Crystal record: MgHfP2 (R-3m)

MgHfP2 was built from MgHfBi2 (R-3m; itself made from ScBi by substitution) by replacing Bi by P.

VASP relaxed the cell in LDA, with PBE PAW potentials (Mg, P, Hf_pv), a 450 eV cutoff, Gaussian smearing of 0.1 eV. A copy was also relaxed with the machine-learned potential PET-OMAD-S.

Computing times, on virtual CPUs of a shared server
Method | k-points | One run
LDA (VASP) | 13×13×13 | 3.7 min on 1 CPU
PET-OMAD-S | n/a | under 1 s on 1 CPU
One run is the wall time to compute the 4-atom cell from scratch, at fixed geometry with those k-points, plus any analysis of its bands, orbitals and charges, which differs between methods.

The density of states is a broadened average over interpolated bands, and can be 20% or more from the value at the Fermi level itself. The formation energy's elemental references include orthorhombic P. The Fermi velocity is from interpolated bands, which at times puts it 10 to 20% too low.

Property | LDA | PET-OMAD-S
Formation energy (eV/atom) | −0.946 | −0.951
Volume per atom (Å³) | 17.83 | 18.31
Bulk modulus (GPa) | n/a | 91
Density of states at E_F (states/eV per atom) | 0.18 | n/a
Highest phonon at Γ (cm⁻¹) | n/a | 330
Mean Fermi velocity (10⁵ m/s) | 6.4 | n/a

It has no band gap in LDA, and the states at the Fermi level are mainly Hf d and P p.

At 0 K, local-orbital PBE in the program SIESTA finds no imaginary vibration at the zone centre.

The crystal is trigonal (R-3m). Its primitive cell in extended XYZ format, in Å:
4
Lattice="-1.8347 3.1777 0 1.8347 3.1777 0 -1.8347 -1.0592 -6.1164" pbc="T T T"
Mg -1.835 1.059 -3.058
Hf 0 0 0
P 0 2.118 -1.494
P -1.835 3.178 -4.623